Relaxed structures: Pt

Shear strain was applied to pure Pt between [110] and [001]. The strain is the decrease of the right angle between them, in hundredths of a radian. Only the atoms relaxed in the strained cells.

Pt (Fm-3m), relaxed in rev-vdW-DF2 (VASP):
{"group": "Fm-3m", "cell": {"a": 3.949}, "sites": [["Pt", "4a", 0, 0, 0]]}

Pt (Fm-3m), +1.2% shear strain between [110] and [001], relaxed in PBEsol (our DFT code):
{"group": "C2/m", "cell": {"a": 4.771, "b": 2.77, "c": 2.77, "beta": 124.81}, "sites": [["Pt", "2a", 0, 0, 0]]}

Pt (Fm-3m), +1.2% shear strain between [110] and [001], relaxed in rev-vdW-DF2 (VASP):
{"group": "C2/m", "cell": {"a": 4.809, "b": 2.793, "c": 2.793, "beta": 124.81}, "sites": [["Pt", "2a", 0, 0, 0]]}

Pt (Fm-3m), +1.2% shear strain between [110] and [001], relaxed in r2SCAN (our DFT code):
{"group": "C2/m", "cell": {"a": 4.798, "b": 2.786, "c": 2.786, "beta": 124.81}, "sites": [["Pt", "2a", 0, 0, 0]]}

Pt (Fm-3m), +1.2% shear strain between [110] and [001], relaxed in BLYP (SIESTA):
{"group": "C2/m", "cell": {"a": 4.939, "b": 2.867, "c": 2.868, "beta": 124.81}, "sites": [["Pt", "2a", 0, 0, 0]]}

Pt (Fm-3m), +2.4% shear strain between [110] and [001], relaxed in PBEsol (our DFT code):
{"group": "C2/m", "cell": {"a": 4.744, "b": 2.77, "c": 2.771, "beta": 124.35}, "sites": [["Pt", "2a", 0, 0, 0]]}

Pt (Fm-3m), +2.4% shear strain between [110] and [001], relaxed in rev-vdW-DF2 (VASP):
{"group": "C2/m", "cell": {"a": 4.782, "b": 2.793, "c": 2.793, "beta": 124.35}, "sites": [["Pt", "2a", 0, 0, 0]]}

Pt (Fm-3m), +2.4% shear strain between [110] and [001], relaxed in r2SCAN (our DFT code):
{"group": "C2/m", "cell": {"a": 4.771, "b": 2.786, "c": 2.786, "beta": 124.35}, "sites": [["Pt", "2a", 0, 0, 0]]}

Pt (Fm-3m), +2.4% shear strain between [110] and [001], relaxed in BLYP (SIESTA):
{"group": "C2/m", "cell": {"a": 4.91, "b": 2.867, "c": 2.868, "beta": 124.35}, "sites": [["Pt", "2a", 0, 0, 0]]}

Pt (Fm-3m), +3.6% shear strain between [110] and [001], relaxed in PBEsol (our DFT code):
{"group": "C2/m", "cell": {"a": 4.717, "b": 2.77, "c": 2.771, "beta": 123.88}, "sites": [["Pt", "2a", 0, 0, 0]]}

Pt (Fm-3m), +3.6% shear strain between [110] and [001], relaxed in rev-vdW-DF2 (VASP):
{"group": "C2/m", "cell": {"a": 4.755, "b": 2.793, "c": 2.793, "beta": 123.88}, "sites": [["Pt", "2a", 0, 0, 0]]}

Pt (Fm-3m), +3.6% shear strain between [110] and [001], relaxed in r2SCAN (our DFT code):
{"group": "C2/m", "cell": {"a": 4.744, "b": 2.786, "c": 2.787, "beta": 123.88}, "sites": [["Pt", "2a", 0, 0, 0]]}

Pt (Fm-3m), +3.6% shear strain between [110] and [001], relaxed in BLYP (SIESTA):
{"group": "C2/m", "cell": {"a": 4.882, "b": 2.867, "c": 2.868, "beta": 123.88}, "sites": [["Pt", "2a", 0, 0, 0]]}
